Relaxed structures: BaTiO3

Biaxial strain was applied to BaTiO3 in the (0001) plane. Positive strain is tensile. The atoms and the rest of the lattice relaxed, so that the only stress is the imposed one.

BaTiO3 (R3m), +1.5% biaxial strain in the (0001) plane, relaxed in PBEsol (VASP):
{"group": "R3m", "cell": {"a": 5.743, "c": 6.925}, "sites": [["Ba", "3a", 0, 0, 0.0013], ["O", "9b", 0.1703, 0.3407, 0.3183], ["Ti", "3a", 0, 0, 0.5148]]}

BaTiO3 (R3m), +3% biaxial strain in the (0001) plane, relaxed in PBEsol (VASP):
{"group": "R3m", "cell": {"a": 5.827, "c": 6.902}, "sites": [["Ba", "3a", 0, 0, 0.0026], ["O", "9b", 0.1718, 0.3436, 0.317], ["Ti", "3a", 0, 0, 0.5175]]}

BaTiO3 (R3m), +4.5% biaxial strain in the (0001) plane, relaxed in PBEsol (VASP):
{"group": "R3m", "cell": {"a": 5.912, "c": 6.883}, "sites": [["Ba", "3a", 0, 0, 0.0039], ["O", "9b", 0.1733, 0.3467, 0.3157], ["Ti", "3a", 0, 0, 0.5199]]}

BaTiO3 (R3m), +4.5% biaxial strain in the (0001) plane, other dimensions held, relaxed in PBEsol (VASP):
{"group": "R3m", "cell": {"a": 5.912, "c": 6.956}, "sites": [["Ba", "3a", 0, 0, 0.0047], ["O", "9b", 0.1735, 0.347, 0.315], ["Ti", "3a", 0, 0, 0.5212]]}
